Relaxed structures from a DFT study of As on O's site in ZrSiO4 (I41/amd)

They can include metastable forms and reference structures, such as a clean host or a free molecule. Learned potentials proposed many of the starting structures, and made any amorphous part.

A periodic cell (AsO63Si16Zr16, charge +5), relaxed in r2SCAN:
96
Lattice="6.6226 -6.6226 5.988 6.6226 6.6226 5.988 -6.6226 -6.6226 5.988" pbc="T T T"
O 1.145 -1.646 2.59
O -1.262 -1.292 2.75
Si 0.051 -1.638 3.776
Zr 3.381 1.616 3.764
O 3.258 -2.916 4.158
O 3.262 -0.472 4.165
O -0.077 -2.899 4.747
O 0.09 -0.452 4.863
Zr -0.021 -4.962 5.239
Si 3.266 -1.694 5.232
O -4.575 -5.033 5.716
O -2.106 -4.979 5.667
O 2.093 -5.014 5.681
O 4.604 -4.949 5.719
O 4.565 1.588 5.686
O 2.114 1.669 5.707
O 2.058 -1.704 6.32
O 4.499 -1.703 6.286
Zr 6.726 4.736 6.627
Si 3.312 -4.862 6.687
Zr 6.573 -1.627 6.656
Si -3.318 -4.998 6.76
Zr -0.014 -1.676 6.778
Si 3.346 1.619 6.755
O -0.001 -6.174 7.161
O 6.611 -3.785 7.183
O 0.013 -3.742 7.151
O 6.718 0.39 7.168
O 6.563 2.818 7.19
O 3.638 -6.198 7.749
As 5.455 -6.258 7.845
O -3.272 -6.226 7.819
O -3.312 -3.769 7.825
O 3.283 0.42 7.832
O 3.399 2.838 7.841
O 3.27 -3.773 7.855
Zr -3.31 -8.3 8.247
Si 0.01 -4.951 8.229
Zr 3.26 -1.637 8.218
Zr 3.187 -8.437 8.274
Si 6.632 1.581 8.259
O 5.366 -1.474 8.579
O -1.236 -8.272 8.657
O 1.184 -8.25 8.667
O 7.728 -2.116 8.672
O -1.219 -1.634 8.687
O 1.207 -1.61 8.679
Si 6.956 -3.843 8.758
O 5.465 -5.074 9.137
O -1.181 -4.957 9.322
O 1.249 -5.027 9.284
O 7.923 -4.959 9.343
O 5.413 1.554 9.325
O 7.84 1.62 9.33
Si -0.04 -8.257 9.733
Si 6.498 -1.603 9.695
Zr 9.928 1.62 9.697
Zr 3.233 -4.915 9.828
Si 0.003 -1.611 9.755
Zr 3.332 1.607 9.764
O 3.25 -7.057 10.135
O 3.351 -2.873 10.148
O 3.303 -9.5 10.165
O 9.983 -2.908 10.186
O 9.892 -0.473 10.167
O 3.309 -0.443 10.169
O 6.38 -3.155 10.287
O -0.01 -9.474 10.793
O -0.03 -7.054 10.8
O 0.051 -2.898 10.775
O 6.69 -0.553 10.852
O 0.008 -0.434 10.902
Zr 0.047 -11.508 11.139
Si 3.289 -8.261 11.244
Zr -0.003 -5.013 11.217
Si 3.356 -1.661 11.227
Zr 6.688 -5.093 11.34
Si 9.949 -1.687 11.254
O 4.541 -5.016 11.628
O 2.093 -4.93 11.669
O 2.075 -8.282 12.329
O 4.529 -8.261 12.304
O 2.132 -1.689 12.299
O 4.591 -1.698 12.273
O 8.713 -1.727 12.335
O 11.182 -1.667 12.353
Si 3.334 -4.993 12.734
Zr 6.607 -1.593 12.808
O 6.633 -3.727 13.089
O 6.635 -6.176 13.186
O 3.298 -6.214 13.808
O 3.335 -3.77 13.799
Zr 3.361 -8.319 14.235
Si 6.63 -4.919 14.215
O 5.42 -4.939 15.295
O 7.851 -4.889 15.291

A periodic cell (AsO167Si42Zr42, charge -1), relaxed in r2SCAN:
252
Lattice="-13.2452 0 5.988 -6.6226 -13.2452 0 3.3113 3.3113 14.9701" pbc="T T T"
O -4.525 -8.24 0.327
Si -3.313 -4.982 0.746
O -6.528 -10.171 1.223
As -7.147 -12.933 1.318
O -10.052 -12.801 1.811
O -3.298 -6.2 1.819
O -3.355 -3.78 1.836
Zr -3.263 -1.68 2.227
Si -6.623 -4.929 2.253
Si -6.628 -11.248 2.423
O -7.844 -8.228 2.709
O -5.391 -8.191 2.709
O -5.38 -1.654 2.665
O -1.267 -2.013 2.757
O -12.037 -11.573 3.333
O -5.41 -4.959 3.328
O -7.847 -4.937 3.318
O -5.381 -11.336 3.457
O -7.843 -11.149 3.525
Zr -9.931 -4.973 3.737
Zr -3.321 -4.963 3.746
Si -6.597 -1.653 3.735
Zr -9.931 -11.573 3.759
Si -6.615 -8.216 3.774
O -3.245 -0.435 4.148
O -9.994 -9.485 4.181
O -9.939 -7.054 4.178
O -3.299 -7.048 4.182
O -9.905 -2.886 4.151
O -3.38 -2.888 4.188
O -0.023 -0.43 4.745
O -13.25 -9.528 4.813
O -13.245 -7.105 4.81
O -6.643 -6.996 4.84
O -6.607 -2.865 4.817
O -6.607 -0.435 4.81
O -6.563 -9.396 4.899
Zr -13.26 -11.609 5.241
Zr -13.248 -5.059 5.218
Si -9.895 -1.671 5.225
Si -3.305 -1.65 5.23
Zr -6.627 -11.543 5.292
Si -9.949 -8.272 5.252
Zr -6.625 -4.942 5.252
O -17.776 -11.564 5.635
O -15.346 -11.609 5.687
O -11.164 -11.604 5.668
O -8.728 -11.619 5.712
O -11.156 -4.989 5.659
O -8.717 -4.959 5.668
O -4.537 -4.975 5.677
O -2.093 -4.951 5.673
O -15.335 -8.3 6.31
O -11.164 -8.277 6.328
O -8.726 -8.28 6.319
O -4.517 -8.25 6.335
O -11.11 -1.727 6.293
O -2.089 -1.67 6.307
O -8.688 -1.647 6.307
O -4.522 -1.617 6.31
Zr -13.175 -1.931 6.635
Si -16.589 -11.59 6.741
Zr -13.254 -8.336 6.743
Si -9.938 -4.975 6.737
Si -3.314 -4.964 6.741
Zr -6.612 -1.653 6.739
Si -9.957 -11.601 6.755
Zr -6.622 -8.251 6.753
O -13.237 -3.919 7.132
O -13.245 -10.399 7.168
O -6.63 -10.368 7.183
O -13.255 -6.294 7.182
O -6.63 -6.173 7.178
O -6.621 -3.737 7.171
O -6.624 0.419 7.171
O -0.002 0.427 7.162
O -16.57 -10.367 7.814
O -9.955 -10.376 7.821
O -9.937 -6.194 7.81
O -3.303 -6.181 7.816
O -9.929 -3.761 7.815
O -3.323 -3.744 7.813
O -9.991 0.438 7.821
O -3.337 0.432 7.832
Si -13.251 -11.611 8.245
Zr -16.563 -8.278 8.244
Zr -9.942 -8.283 8.239
Zr -3.309 -8.278 8.236
Si -6.625 -4.956 8.245
Zr -9.949 -1.662 8.235
Zr -3.309 -1.656 8.232
Si -0.002 1.643 8.24
Si -13.252 -5.083 8.255
O -14.471 -8.312 8.669
O -12.029 -8.314 8.674
O -7.85 -8.28 8.665
O -5.407 -8.279 8.665
O -12.006 -1.816 8.662
O -7.848 -1.657 8.663
O -5.403 -1.662 8.661
O -1.222 -1.661 8.65
O -14.472 -11.599 9.31
O -12.032 -11.6 9.316
O -14.468 -5.021 9.322
O -12.028 -5.021 9.314
O -7.845 -4.96 9.313
O -5.404 -4.962 9.311
O -1.223 1.64 9.308
O 1.224 1.642 9.298
Si -13.252 -8.298 9.74
Si -6.628 -8.285 9.735
Zr -9.937 -4.968 9.732
Zr -3.313 -4.968 9.733
Si -13.25 -1.709 9.707
Si -6.626 -1.658 9.73
Si 0 -1.668 9.717
Zr -3.314 1.654 9.737
Zr -16.563 -11.579 9.755
O -3.316 -7.064 10.146
O -16.538 -9.488 10.176
O -9.937 -9.5 10.159
O -9.938 -7.062 10.155
O -9.916 -2.883 10.167
O -3.312 -2.873 10.154
O -9.953 -0.437 10.152
O -3.308 -0.435 10.157
O -13.251 -9.513 10.816
O -6.631 -9.51 10.798
O -13.25 -7.076 10.81
O -6.631 -7.059 10.798
O -6.622 -2.874 10.806
O -6.622 -0.438 10.801
O 0.007 -0.449 10.786
O -13.181 -2.881 10.856
Si -16.549 -8.265 11.241
Si -9.941 -8.279 11.228
Si -3.311 -8.292 11.212
Zr -13.247 -4.971 11.24
Zr -6.628 -4.964 11.232
Si -9.932 -1.654 11.227
Si -3.312 -1.654 11.226
Zr -6.619 1.649 11.232
Zr 0.008 1.648 11.223
O -8.721 -4.968 11.646
O -4.533 -4.951 11.646
O -2.094 -4.956 11.647
O -2.09 1.67 11.648
O -17.765 -11.613 11.694
O -15.326 -11.599 11.66
O -11.157 -4.977 11.654
O -4.527 1.657 11.653
O -15.33 -8.275 12.313
O -11.161 -8.279 12.297
O -8.725 -8.279 12.3
O -4.539 -8.29 12.267
O -2.09 -1.653 12.293
O -11.143 -1.642 12.307
O -8.709 -1.648 12.297
O -4.532 -1.642 12.296
Zr -13.245 -8.283 12.731
Zr -6.637 -8.268 12.722
Si -9.936 -4.972 12.721
Si -3.314 -4.941 12.72
Zr -13.24 -1.66 12.705
Zr -6.62 -1.656 12.722
Zr -0.003 -1.67 12.709
Si -9.914 1.645 12.741
Si -3.305 1.666 12.722
O -6.66 -6.153 13.117
O -6.609 0.433 13.147
O -0.04 0.415 13.101
O -13.23 -10.373 13.151
O -6.585 -10.387 13.166
O -13.247 -6.189 13.151
O -13.248 -3.75 13.165
O -6.62 -3.733 13.155
O -16.54 -10.374 13.8
O -9.936 -10.363 13.795
O -9.939 -6.188 13.796
O -3.317 -6.138 13.801
O -9.932 -3.752 13.789
O -3.311 -3.702 13.773
O -9.903 0.428 13.814
O -3.304 0.445 13.789
Zr -9.94 -8.278 14.225
Zr -3.332 -8.253 14.179
Si -13.247 -4.973 14.227
Si -6.626 -4.96 14.22
Zr -9.931 -1.667 14.219
Zr -3.309 -1.627 14.218
Si 0.001 1.606 14.207
Si -6.604 1.652 14.22
O -5.5 -8.109 14.545
O -12.029 -8.277 14.646
O -12.023 -1.669 14.638
O -7.838 -1.666 14.644
O -1.218 -1.662 14.638
O -5.399 -1.647 14.644
O -14.465 -8.281 14.652
O -7.881 -8.269 14.652
O -14.467 -4.977 15.298
O -12.026 -4.976 15.296
O -7.844 -4.972 15.294
O -5.408 -4.952 15.295
O 1.207 1.429 15.263
O -5.387 1.649 15.293
O -7.825 1.651 15.283
O -1.222 1.651 15.274
Si -13.244 -8.283 15.722
Si -6.637 -8.263 15.709
Zr -9.933 -4.979 15.713
Zr -3.309 -4.888 15.704
Si -6.619 -1.662 15.715
Zr -9.92 1.639 15.71
Zr -3.289 1.672 15.722
O -16.56 -9.511 16.128
O -9.936 -2.898 16.128
O -3.315 -2.826 16.142
O -9.932 -0.463 16.14
O -3.304 -0.407 16.145
O -9.945 -9.495 16.151
O -9.947 -7.06 16.15
O -13.234 -9.508 16.785
O -13.24 -7.062 16.791
O -6.612 -7.055 16.803
O -13.252 -2.888 16.779
O -6.612 -2.881 16.789
O -6.625 -0.443 16.785
Si -9.938 -8.278 17.225
Zr -13.247 -4.978 17.218
Zr -6.615 -4.969 17.224
Si -9.932 -1.686 17.206
Zr -6.604 1.649 17.203
O -11.155 -4.988 17.638
O -8.715 -4.981 17.633
O -11.144 1.61 17.608
O -8.696 1.608 17.592
O -4.512 1.657 17.642
O -15.317 -8.291 18.24
O -11.161 -8.286 18.296
O -11.155 -1.709 18.274
O -8.709 -1.716 18.272
Zr -13.256 -8.285 18.718
Si -9.933 -5.006 18.703
Si -9.913 1.613 18.667
O -13.249 -6.188 19.138
O -13.24 -3.756 19.13
O -6.613 2.863 19.13
O -9.902 0.335 19.686
O -9.888 2.82 19.714
Si -13.245 -4.969 20.211
O -12.027 -1.68 20.626

A periodic cell (AsO167Si42Zr42, charge +1), relaxed in r2SCAN:
252
Lattice="-13.2452 0 5.988 -6.6226 -13.2452 0 3.3113 3.3113 14.9701" pbc="T T T"
O -4.532 -8.247 0.324
Si -3.315 -5.016 0.737
O -6.523 -10.213 1.199
As -7.394 -12.92 1.3
O -9.309 -12.808 1.604
O -3.302 -6.218 1.821
O -3.349 -3.805 1.829
Zr -3.296 -1.785 2.233
Si -6.626 -4.931 2.254
Si -6.684 -11.206 2.445
O -7.849 -8.261 2.702
O -5.403 -8.209 2.694
O -1.276 -1.964 2.735
O -5.383 -1.625 2.664
O -11.977 -11.661 3.284
O -5.409 -4.964 3.325
O -7.849 -4.935 3.318
O -5.414 -11.447 3.394
O -7.886 -11.146 3.525
Zr -9.935 -4.958 3.739
Si -6.61 -1.65 3.734
Si -6.618 -8.225 3.77
Zr -3.327 -4.995 3.762
Zr -9.94 -11.515 3.855
O -3.273 -0.42 4.086
O -10.004 -9.465 4.199
O -3.305 -7.066 4.176
O -9.938 -7.042 4.169
O -9.927 -2.876 4.162
O -3.382 -2.881 4.173
O -0.053 -0.414 4.744
O -13.227 -9.552 4.801
O -13.253 -7.122 4.808
O -6.647 -7.008 4.834
O -6.607 -2.864 4.81
O -6.629 -0.434 4.811
O -6.554 -9.423 4.879
Zr -13.25 -5.081 5.204
Zr -6.633 -4.947 5.249
Si -9.913 -1.656 5.23
Si -3.317 -1.624 5.206
Zr -13.28 -11.62 5.254
Zr -6.618 -11.555 5.315
Si -9.95 -8.241 5.263
O -17.852 -11.642 5.694
O -15.383 -11.603 5.669
O -11.171 -11.588 5.685
O -8.74 -11.604 5.726
O -11.167 -4.99 5.661
O -8.726 -4.951 5.669
O -4.54 -4.977 5.669
O -2.1 -4.953 5.663
O -15.339 -8.318 6.305
O -11.165 -8.259 6.334
O -8.722 -8.27 6.319
O -4.523 -8.258 6.327
O -11.141 -1.677 6.296
O -8.708 -1.648 6.315
O -4.53 -1.595 6.289
O -2.097 -1.639 6.28
Si -16.61 -11.602 6.741
Zr -13.254 -8.345 6.743
Si -9.947 -4.971 6.738
Si -3.318 -4.961 6.737
Zr -13.185 -1.983 6.655
Zr -6.616 -1.66 6.736
Si -9.966 -11.589 6.783
Zr -6.621 -8.253 6.751
O -13.251 -3.927 7.141
O -13.259 -10.408 7.164
O -6.625 -10.372 7.182
O -13.265 -6.3 7.174
O -6.634 -6.174 7.171
O -6.625 -3.739 7.163
O -6.642 0.42 7.167
O -0.003 0.433 7.163
O -16.589 -10.379 7.809
O -9.961 -10.364 7.837
O -9.938 -6.186 7.815
O -3.307 -6.178 7.807
O -9.963 -3.748 7.808
O -3.326 -3.736 7.801
O -9.99 0.43 7.823
O -3.343 0.437 7.841
Si -13.256 -11.615 8.249
Zr -16.563 -8.295 8.24
Zr -3.306 -8.279 8.22
Si -6.63 -4.956 8.239
Zr -9.938 -1.661 8.24
Zr -3.315 -1.649 8.228
Si -0.003 1.645 8.248
Zr -9.94 -8.274 8.25
Si -13.262 -5.104 8.26
O -12.057 -1.707 8.616
O -1.227 -1.658 8.645
O -14.475 -8.322 8.668
O -12.031 -8.315 8.673
O -7.846 -8.283 8.659
O -5.402 -8.279 8.659
O -7.852 -1.659 8.662
O -5.408 -1.657 8.651
O -14.48 -11.603 9.31
O -12.036 -11.601 9.317
O -14.48 -5.022 9.318
O -12.036 -5.025 9.312
O -7.853 -4.951 9.306
O -5.41 -4.961 9.306
O -1.223 1.645 9.314
O 1.221 1.644 9.31
Zr -16.556 -11.59 9.747
Si -13.254 -8.303 9.739
Si -6.624 -8.284 9.725
Zr -9.942 -4.968 9.734
Zr -3.317 -4.961 9.721
Si -13.265 -1.694 9.715
Si -6.626 -1.655 9.728
Si -0.007 -1.664 9.719
Zr -3.314 1.659 9.751
O -3.301 -7.057 10.128
O -3.321 -2.868 10.148
O -9.959 -0.44 10.15
O -16.561 -9.505 10.167
O -9.928 -9.496 10.172
O -9.929 -7.059 10.164
O -9.955 -2.875 10.153
O -3.308 -0.43 10.158
O -13.25 -9.515 10.817
O -6.626 -9.502 10.803
O -13.254 -7.077 10.806
O -6.634 -7.06 10.794
O -13.183 -2.877 10.835
O -6.623 -2.871 10.803
O -6.626 -0.436 10.799
O 0.001 -0.446 10.794
Si -16.556 -8.284 11.236
Si -9.935 -8.275 11.239
Si -3.296 -8.287 11.18
Zr -13.249 -4.977 11.24
Zr -6.634 -4.954 11.222
Si -9.946 -1.656 11.228
Si -3.316 -1.651 11.224
Zr -6.619 1.649 11.237
Zr 0.014 1.646 11.226
O -8.727 -4.953 11.64
O -4.539 -4.954 11.644
O -2.096 -4.938 11.636
O -17.772 -11.612 11.674
O -15.335 -11.602 11.653
O -11.16 -4.981 11.656
O -4.522 1.655 11.66
O -2.078 1.681 11.659
O -4.526 -8.28 12.239
O -15.333 -8.287 12.303
O -11.153 -8.276 12.309
O -8.717 -8.276 12.32
O -8.72 -1.659 12.292
O -2.095 -1.654 12.295
O -11.16 -1.637 12.303
O -4.533 -1.636 12.299
Zr -13.245 -8.284 12.726
Zr -6.637 -8.26 12.685
Si -9.937 -4.973 12.722
Si -3.314 -4.92 12.705
Zr -13.251 -1.663 12.712
Zr -6.626 -1.653 12.72
Zr -0.009 -1.671 12.709
Si -9.922 1.644 12.734
Si -3.298 1.67 12.726
O -13.25 -6.188 13.145
O -6.694 -6.157 13.113
O -6.618 0.434 13.146
O -0.045 0.428 13.123
O -13.232 -10.373 13.152
O -6.539 -10.36 13.181
O -13.256 -3.75 13.155
O -6.613 -3.732 13.154
O -16.55 -10.377 13.793
O -9.929 -10.361 13.803
O -9.921 -6.192 13.798
O -3.294 -6.127 13.782
O -9.939 -3.754 13.791
O -3.321 -3.702 13.781
O -9.917 0.427 13.808
O -3.284 0.454 13.801
Zr -3.342 -8.198 14.09
Zr -9.939 -8.279 14.235
Si -13.251 -4.972 14.222
Si -6.631 -4.96 14.214
Zr -9.939 -1.666 14.218
Zr -3.316 -1.623 14.215
Si 0.021 1.63 14.211
Si -6.612 1.652 14.219
O -5.436 -7.965 14.504
O -14.458 -8.282 14.644
O -12.018 -8.275 14.646
O -12.032 -1.665 14.638
O -7.844 -1.664 14.642
O -1.222 -1.675 14.639
O -5.4 -1.637 14.646
O -7.836 -8.367 14.708
O -14.468 -4.973 15.293
O -12.029 -4.978 15.291
O -7.84 -4.972 15.3
O -5.41 -4.98 15.293
O 1.242 1.437 15.265
O -5.391 1.647 15.291
O -7.83 1.651 15.287
O -1.178 1.71 15.314
Si -13.24 -8.281 15.715
Si -6.552 -8.177 15.654
Zr -9.939 -4.977 15.71
Zr -3.308 -4.88 15.703
Si -6.624 -1.655 15.712
Zr -9.923 1.638 15.709
Zr -3.305 1.67 15.715
O -16.545 -9.511 16.115
O -9.957 -9.502 16.147
O -9.942 -2.898 16.129
O -3.327 -2.831 16.145
O -9.933 -0.459 16.142
O -3.289 -0.404 16.148
O -9.92 -7.068 16.151
O -13.227 -9.501 16.787
O -13.236 -7.066 16.792
O -6.656 -7.093 16.837
O -13.256 -2.883 16.782
O -6.611 -2.878 16.784
O -6.632 -0.441 16.79
Si -9.92 -8.289 17.221
Zr -13.252 -4.974 17.21
Zr -6.626 -4.946 17.221
Si -9.937 -1.684 17.204
Zr -6.614 1.649 17.202
O -11.158 -5.006 17.637
O -8.714 -4.982 17.632
O -11.141 1.622 17.628
O -8.698 1.624 17.606
O -4.518 1.652 17.635
O -15.321 -8.283 18.239
O -11.136 -8.278 18.302
O -11.157 -1.703 18.278
O -8.714 -1.719 18.274
Zr -13.247 -8.29 18.702
Si -9.935 -5.022 18.699
Si -9.908 1.627 18.687
O -13.278 -6.208 19.144
O -13.238 -3.764 19.128
O -6.614 2.872 19.128
O -9.89 0.344 19.711
O -9.886 2.832 19.753
Si -13.251 -4.979 20.208
O -12.026 -1.687 20.628

A periodic cell (AsO167Si42Zr42, charge +3), relaxed in r2SCAN:
252
Lattice="-13.2452 0 5.988 -6.6226 -13.2452 0 3.3113 3.3113 14.9701" pbc="T T T"
O -4.535 -8.285 0.318
Si -3.305 -5.017 0.739
O -6.562 -10.39 1.134
As -1.044 0.139 1.529
O -9.491 -12.864 1.704
O -3.309 -6.22 1.822
O -3.315 -3.801 1.839
Si -6.619 -4.939 2.253
Zr -3.432 -1.808 2.259
Si -6.726 -11.235 2.475
O -7.832 -8.307 2.698
O -5.407 -8.27 2.672
O -5.421 -1.64 2.672
O -1.253 -1.332 2.723
O -11.974 -11.638 3.296
O -7.841 -4.938 3.318
O -5.396 -4.943 3.319
O -5.439 -11.522 3.362
O -7.904 -11.149 3.56
Zr -9.928 -4.946 3.735
Si -6.651 -1.64 3.748
Si -6.607 -8.235 3.772
Zr -3.318 -5.013 3.767
Zr -9.974 -11.495 3.905
O -9.911 -2.861 4.146
O -3.283 -2.85 4.149
O -3.35 -0.4 4.126
O -10.004 -9.448 4.206
O -3.315 -7.072 4.168
O -9.924 -7.028 4.169
O -13.224 -9.537 4.804
O -13.251 -7.11 4.804
O -6.629 -7.004 4.816
O -6.623 -2.858 4.81
O -6.629 -0.421 4.812
O 0.045 -0.346 4.827
O -6.538 -9.423 4.886
Zr -13.248 -5.079 5.193
Zr -6.63 -4.939 5.249
Si -9.874 -1.643 5.211
Si -3.304 -1.61 5.224
Zr -13.273 -11.602 5.263
Si -9.943 -8.222 5.269
Zr -6.613 -11.512 5.368
O -17.816 -11.656 5.676
O -15.362 -11.589 5.659
O -11.175 -11.557 5.712
O -11.172 -4.955 5.664
O -2.091 -4.951 5.65
O -8.726 -4.939 5.664
O -4.526 -4.949 5.658
O -8.744 -11.6 5.752
O -15.337 -8.309 6.308
O -8.712 -8.258 6.322
O -4.519 -8.254 6.328
O -11.16 -8.237 6.337
O -11.112 -1.663 6.268
O -8.688 -1.638 6.313
O -4.522 -1.634 6.295
O -2.08 -1.598 6.287
Zr -13.123 -1.947 6.539
Si -16.577 -11.602 6.737
Zr -13.246 -8.322 6.746
Si -9.946 -4.952 6.735
Si -3.306 -4.947 6.731
Zr -6.598 -1.652 6.745
Si -9.966 -11.577 6.81
Zr -6.614 -8.231 6.76
O -13.264 -10.389 7.169
O -6.628 -10.347 7.21
O -13.251 -6.247 7.152
O -6.624 -6.159 7.165
O -13.278 -3.838 7.164
O -6.62 -3.728 7.163
O -6.632 0.433 7.169
O -0.003 0.458 7.197
O -16.588 -10.382 7.805
O -9.934 -6.165 7.815
O -3.301 -6.167 7.798
O -9.963 -3.724 7.801
O -3.304 -3.723 7.797
O -9.963 0.429 7.81
O -9.958 -10.349 7.854
O -3.356 0.444 7.856
Zr -16.548 -8.299 8.233
Zr -3.301 -8.263 8.211
Si -13.253 -5.059 8.246
Si -6.621 -4.944 8.24
Zr -9.897 -1.65 8.237
Zr -3.308 -1.641 8.243
Si -13.255 -11.6 8.251
Si -6.631 -11.576 8.278
Zr -9.936 -8.259 8.256
O -12.084 -1.561 8.556
O -14.469 -8.297 8.665
O -12.028 -8.288 8.667
O -7.842 -8.263 8.666
O -5.397 -8.263 8.663
O -7.839 -1.65 8.668
O -5.4 -1.653 8.658
O -1.216 -1.649 8.652
O -14.483 -11.596 9.31
O -12.04 -11.586 9.323
O -14.476 -5.002 9.301
O -12.03 -4.99 9.301
O -5.4 -4.953 9.308
O -7.843 -4.944 9.308
O -1.229 1.663 9.338
O 1.217 1.664 9.331
Zr -16.549 -11.587 9.744
Si -13.247 -8.284 9.738
Si -6.619 -8.273 9.727
Zr -9.927 -4.961 9.731
Zr -3.302 -4.944 9.708
Si -6.613 -1.652 9.738
Si 0.003 -1.654 9.728
Zr -9.945 -11.574 9.766
Si -13.18 -1.555 9.752
O -3.307 -7.035 10.124
O -9.964 -2.858 10.137
O -3.309 -2.859 10.15
O -9.963 -0.433 10.149
O -16.564 -9.505 10.158
O -9.926 -9.483 10.176
O -9.927 -7.045 10.165
O -3.304 -0.422 10.171
O -13.274 -2.828 10.725
O -13.244 -9.496 10.814
O -6.62 -9.49 10.814
O -13.246 -7.053 10.801
O -6.622 -7.061 10.812
O -6.619 -2.872 10.809
O -6.618 -0.434 10.808
O 0.007 -0.438 10.804
Si -16.555 -8.287 11.233
Si -9.929 -8.263 11.239
Si -3.306 -8.261 11.167
Zr -13.24 -4.962 11.218
Zr -6.613 -4.957 11.225
Si -9.943 -1.651 11.228
Si -3.311 -1.646 11.231
Zr 0 1.639 11.236
Zr -6.621 1.657 11.236
O -15.338 -11.596 11.648
O -11.147 -4.95 11.644
O -4.525 -4.942 11.643
O -2.081 -4.934 11.635
O 2.094 1.675 11.649
O -17.771 -11.579 11.667
O -8.702 -4.967 11.652
O -4.527 1.667 11.663
O -2.08 1.686 11.674
O -15.329 -8.281 12.295
O -11.14 -8.261 12.315
O -8.702 -8.271 12.316
O -4.508 -8.258 12.273
O -11.168 -1.654 12.294
O -8.72 -1.656 12.292
O -4.528 -1.65 12.307
O -2.092 -1.656 12.307
Zr -13.24 -8.271 12.718
Zr -6.634 -8.3 12.671
Si -9.926 -4.962 12.718
Si -3.301 -4.906 12.698
Zr -6.623 -1.659 12.724
Zr -0.005 -1.675 12.714
Zr -13.247 -1.634 12.74
Si -9.923 1.657 12.732
Si -3.307 1.676 12.731
O -13.242 -10.365 13.146
O -13.237 -6.169 13.131
O -13.245 -3.729 13.117
O -6.623 0.434 13.144
O -0.036 0.422 13.136
O -6.552 -10.373 13.199
O -6.577 -6.236 13.184
O -6.606 -3.772 13.151
O -16.549 -10.366 13.796
O -9.929 -10.354 13.808
O -9.915 -6.184 13.793
O -3.287 -6.143 13.761
O -9.923 -3.746 13.792
O -3.308 -3.724 13.808
O -9.932 0.436 13.801
O -3.304 0.456 13.803
Zr -3.223 -8.16 14.039
Zr -9.937 -8.266 14.228
Si -6.601 -4.986 14.227
Si -13.238 -4.948 14.202
Zr -9.932 -1.658 14.218
Zr -3.313 -1.629 14.217
Si 0.007 1.613 14.229
Si -6.629 1.657 14.209
O -14.452 -8.264 14.635
O -12.006 -8.271 14.641
O -12.026 -1.654 14.641
O -7.839 -1.667 14.638
O -5.396 -1.649 14.646
O -7.76 -8.323 14.661
O -1.217 -1.667 14.651
O -5.224 -8.3 14.755
O -12.017 -4.952 15.276
O -7.818 -4.984 15.304
O -5.383 -4.999 15.312
O -14.454 -4.95 15.279
O 1.216 1.439 15.31
O -7.841 1.657 15.285
O -5.408 1.658 15.283
O -1.21 1.679 15.32
Si -13.233 -8.269 15.703
Si -6.552 -8.192 15.689
Zr -9.928 -4.961 15.703
Zr -3.296 -4.903 15.724
Si -6.621 -1.653 15.711
Zr -9.932 1.656 15.7
Zr -3.346 1.666 15.699
O -16.551 -9.491 16.118
O -9.906 -9.497 16.141
O -9.893 -7.064 16.137
O -9.932 -2.88 16.127
O -9.928 -0.434 16.15
O -3.296 -0.415 16.143
O -3.315 -2.856 16.156
O -13.225 -9.487 16.779
O -13.219 -7.054 16.781
O -6.628 -7.097 16.845
O -13.245 -2.873 16.789
O -6.602 -2.875 16.785
O -6.633 -0.435 16.784
Si -9.9 -8.279 17.212
Zr -13.239 -4.962 17.197
Zr -6.625 -4.933 17.228
Si -9.93 -1.667 17.203
Zr -6.625 1.659 17.188
O -11.15 -5 17.628
O -8.707 -4.974 17.631
O -8.701 1.694 17.612
O -4.535 1.671 17.626
O -15.317 -8.243 18.229
O -11.12 -8.27 18.286
O -11.148 -1.689 18.282
O -8.71 -1.704 18.277
Zr -13.196 -8.278 18.674
Si -9.93 -5.013 18.695
Si -9.917 1.683 18.671
O -13.265 -6.21 19.138
O -13.236 -3.764 19.132
O -6.592 2.891 19.119
O -9.884 0.384 19.679
O -9.895 2.87 19.793
Si -13.245 -4.984 20.204
O -12.016 -1.679 20.631
